Relaxed structures: PdHg

Shear strain was applied to PdHg between [100] and [001]. The strain is the decrease of the right angle between them, in hundredths of a radian. Only the atoms relaxed in the strained cells.

PdHg (P4/mmm), +1.5% shear strain between [100] and [001], relaxed in r2SCAN (VASP):
{"group": "P2/m", "cell": {"a": 3.056, "b": 3.056, "c": 3.781, "beta": 90.86}, "sites": [["Hg", "1a", 0, 0, 0], ["Pd", "1h", 0.5, 0.5, 0.5]]}

PdHg (P4/mmm), +1.5% shear strain between [100] and [001], relaxed in PBEsol (VASP):
{"group": "P2/m", "cell": {"a": 3.024, "b": 3.023, "c": 3.735, "beta": 90.86}, "sites": [["Hg", "1a", 0, 0, 0], ["Pd", "1h", 0.5, 0.5, 0.5]]}

PdHg (P4/mmm), +3% shear strain between [100] and [001], relaxed in r2SCAN (VASP):
{"group": "P2/m", "cell": {"a": 3.056, "b": 3.056, "c": 3.782, "beta": 91.72}, "sites": [["Hg", "1a", 0, 0, 0], ["Pd", "1h", 0.5, 0.5, 0.5]]}

PdHg (P4/mmm), +3% shear strain between [100] and [001], relaxed in PBEsol (VASP):
{"group": "P2/m", "cell": {"a": 3.024, "b": 3.023, "c": 3.735, "beta": 91.72}, "sites": [["Hg", "1a", 0, 0, 0], ["Pd", "1h", 0.5, 0.5, 0.5]]}

PdHg (P4/mmm), +3% shear strain between [100] and [001], relaxed in LDA (Quantum ESPRESSO):
{"group": "P2/m", "cell": {"a": 2.993, "b": 2.993, "c": 3.684, "beta": 91.72}, "sites": [["Hg", "1a", 0, 0, 0], ["Pd", "1h", 0.5, 0.5, 0.5]]}

PdHg (P4/mmm), +4.5% shear strain between [100] and [001], relaxed in r2SCAN (VASP):
{"group": "P2/m", "cell": {"a": 3.057, "b": 3.056, "c": 3.782, "beta": 92.58}, "sites": [["Hg", "1a", 0, 0, 0], ["Pd", "1h", 0.5, 0.5, 0.5]]}

PdHg (P4/mmm), +4.5% shear strain between [100] and [001], relaxed in PBEsol (VASP):
{"group": "P2/m", "cell": {"a": 3.024, "b": 3.023, "c": 3.736, "beta": 92.58}, "sites": [["Hg", "1a", 0, 0, 0], ["Pd", "1h", 0.5, 0.5, 0.5]]}

PdHg (P4/mmm), +4.5% shear strain between [100] and [001], relaxed in LDA (Quantum ESPRESSO):
{"group": "P2/m", "cell": {"a": 2.994, "b": 2.993, "c": 3.684, "beta": 92.58}, "sites": [["Hg", "1a", 0, 0, 0], ["Pd", "1h", 0.5, 0.5, 0.5]]}
